Computed properties of WHfTiS6 (P312)

This crystal was derived from WTi2O6 (P-31m) by replacing O by S, then replacing 50% of the Ti by Hf in an ordered pattern.

Method
Structure relaxed by PBEsol in the program GPAW. Also run on that structure: the hybrid HSE06 (VASP) and r2SCAN (Quantum ESPRESSO). Relaxed separately: the machine-learned potential PET-OMat-S.

Computing times, on virtual CPUs of a shared Intel Xeon server
Method | k-points | One run
PBEsol (GPAW) | 6×6×6 | 1.8 min on 6 CPUs
r2SCAN (Quantum ESPRESSO) | 6×6×6 | not given
OFR2 (VASP) | 6×6×6 | not given
HSE06 (VASP) | 6×6×6 | not given
PET-OMat-S | n/a | under 1 s on 1 CPU
One run is the wall time to compute the 9-atom cell from scratch, at fixed geometry with those k-points, plus any analysis of its bands, orbitals and charges, which differs between methods. HSE06 (VASP) takes its exact exchange from every second k-point along each axis.

The formation energy's elemental references include the S8 molecule. HSE06 tends to make a metal's bands too wide and its moments too large, so a GGA is often nearer to measurement. The density of states is a broadened average over interpolated bands, and can be 20% or more from the value at the Fermi level itself. The spins were started parallel, and another order may lie lower.

Structure
The crystal is trigonal (P312). Its primitive cell in extended XYZ format, in Å:
9
Lattice="3.0264 5.2419 0 -6.0529 0 0 0 0 5.3604" pbc="T T T"
S 0.944 1.758 1.389
S 1.976 3.545 3.971
S 1.031 5.181 1.389
S -1.031 5.181 3.971
S -1.976 3.545 1.389
S -0.944 1.758 3.971
Hf -3.026 1.747 0
Ti 0 3.495 0
W 0 0 2.68

Properties
Property | Method and value
Formation energy (eV/atom) | PBEsol gives −1.023, PET-OMat-S gives −0.942
Spin moment per atom (μB) | PBEsol gives 0.12, HSE06 gives 0.22, r2SCAN gives 0.19
Volume per atom (Å³) | PBEsol gives 18.90, PET-OMat-S gives 19.57
Bulk modulus (GPa) | PET-OMat-S gives 105
Density of states within 0.4 eV of E_F (states/eV per atom) | PBEsol gives 0.53, HSE06 gives 0.14, r2SCAN gives 0.43

It has no band gap in PBEsol, and the states at the Fermi level are mainly W d and Ti d. It has none in HSE06 either.

Stability
At 0 K, PET-OMat-S finds no imaginary vibration in a supercell of 72 atoms.